Relaxed structures: ScGaAlN3

In ScGaAlN3, one Ga atom in 6 (site 2 of 2) was replaced by Si or Cd. All runs used one cell of 36 atoms, in which the atoms and the lattice relaxed.

Si substituting for Ga (site 2 of 2) in ScGaAlN3 (P3m1), 1 in 6, spin-polarized, relaxed in PBE (VASP):
{"group": "P31m", "cell": {"a": 5.645, "c": 15.923}, "sites": [["Al", "1a", 0, 0, 0.6628], ["Al", "1a", 0, 0, 0.9961], ["Al", "2b", "1/3", "2/3", 0.6608], ["Al", "2b", "1/3", "2/3", 0.9976], ["Ga", "2b", "1/3", "2/3", 0.3364], ["Ga", "3c", 0, 0.6711, 0.5032], ["N", "1a", 0, 0, 0.2297], ["N", "1a", 0, 0, 0.5426], ["N", "1a", 0, 0, 0.8772], ["N", "2b", "1/3", "2/3", 0.2164], ["N", "2b", "1/3", "2/3", 0.5384], ["N", "2b", "1/3", "2/3", 0.8785], ["N", "3c", 0, 0.6654, 0.6947], ["N", "3c", 0, 0.6682, 0.0316], ["N", "3c", 0, 0.6946, 0.3761], ["Sc", "3c", 0, 0.6657, 0.8322], ["Sc", "3c", 0, 0.6705, 0.1682], ["Si", "1a", 0, 0, 0.3378]]}

Cd substituting for Ga (site 2 of 2) in ScGaAlN3 (P3m1), 1 in 6, spin-polarized, relaxed in PBE (VASP):
{"group": "P31m", "cell": {"a": 5.724, "c": 15.96}, "sites": [["Al", "1a", 0, 0, 0.6629], ["Al", "1a", 0, 0, 0.998], ["Al", "2b", "1/3", "2/3", 0.6652], ["Al", "2b", "1/3", "2/3", 0.9945], ["Cd", "1a", 0, 0, 0.3355], ["Ga", "2b", "1/3", "2/3", 0.3378], ["Ga", "3c", 0, 0.6615, 0.5057], ["N", "1a", 0, 0, 0.1952], ["N", "1a", 0, 0, 0.5414], ["N", "1a", 0, 0, 0.8791], ["N", "2b", "1/3", "2/3", 0.2146], ["N", "2b", "1/3", "2/3", 0.5456], ["N", "2b", "1/3", "2/3", 0.8763], ["N", "3c", 0, 0.6316, 0.383], ["N", "3c", 0, 0.6627, 0.0288], ["N", "3c", 0, 0.6682, 0.6982], ["Sc", "3c", 0, 0.6608, 0.164], ["Sc", "3c", 0, 0.6684, 0.8336]]}
